Computed properties of Fe8CoRhPt2 (C2/m)

Fe8CoRhPt2 was modelled from Fe4RhPt (Cmmm) by replacing 50% of the Rh by Co in an ordered pattern.

Method
The geometry is from r2SCAN (VASP, 450 eV cutoff) under symmetry constraints. Values from PBEsol (VASP) and the machine-learned potential SevenNet-l3i5 follow a separate relaxation.

Computing times, on virtual CPUs of a shared Intel Xeon server
Method | k-points | One run
r2SCAN (VASP) | 7×6×6 | not given
r2SCAN (GPAW) | 7×6×6 | 16 min on 8 CPUs
PBEsol (VASP) | 7×6×6 | not given
mBEEF (VASP) | 7×6×6 | not given
SevenNet-l3i5 | n/a | 1 s on 1 CPU
PBEsol+DMFT (w2dynamics) | 8×6×6 | not given
One run is the wall time to compute the 12-atom cell from scratch, at fixed geometry with those k-points, plus any analysis of its bands, orbitals and charges, which differs between methods. DMFT's k-points and times are for primitive cells, which can have fewer atoms, and one run covers its bands and all the iterations of its loop.

r2SCAN tends to overstate a metal's moments. The density of states is a broadened average over interpolated bands, and can be 20% or more from the value at the Fermi level itself. The spins were started parallel, and another order may lie lower.

Structure
data_Fe8CoRhPt2
_symmetry_space_group_name_H-M 'C2/m'
_symmetry_Int_Tables_number 12
_cell_length_a 8.217
_cell_length_b 8.219
_cell_length_c 4.977
_cell_angle_alpha 90
_cell_angle_beta 114.3
_cell_angle_gamma 90
loop_
_atom_site_label
_atom_site_fract_x
_atom_site_fract_y
_atom_site_fract_z
Fe1 0.1606 0 0.6582
Fe2 0.3324 0 0.3465
Fe3 0.086 0.2459 0.3443
Co1 0 0 0
Rh1 0 0.5 0
Pt1 0.25 0.25 0

Stability
At 0 K, SevenNet-l3i5 finds no imaginary vibration in a supercell of 24 atoms.

Properties
Property | Method and value
Formation energy (eV/atom) | r2SCAN gives −0.198, PBEsol gives −0.027, SevenNet-l3i5 gives −0.183
Spin moment per atom (μB) | r2SCAN gives 2.31, PBEsol gives 2.12
Volume per atom (Å³) | r2SCAN gives 12.76, PBEsol gives 12.26, SevenNet-l3i5 gives 12.59
Bulk modulus (GPa) | SevenNet-l3i5 gives 207
Density of states within 0.4 eV of E_F (states/eV per atom) | r2SCAN gives 0.62, PBEsol gives 0.90

It has no band gap in r2SCAN, and the states at the Fermi level are mainly Fe d. Dynamical mean-field theory (PBEsol+DMFT in w2dynamics; U = 7.3 eV and J = 0.88 eV on Co d; U = 6.6 eV and J = 0.82 eV on Fe d; U = 4.5 eV and J = 0.67 eV on Rh d) describes the paramagnet at 600 K. Such results depend on U and J. The paramagnet is a bad metal, in which d electrons of Fe scatter too strongly to form quasiparticles, so it has no mass enhancement. It has unscreened d moments of up to 2.5 μB.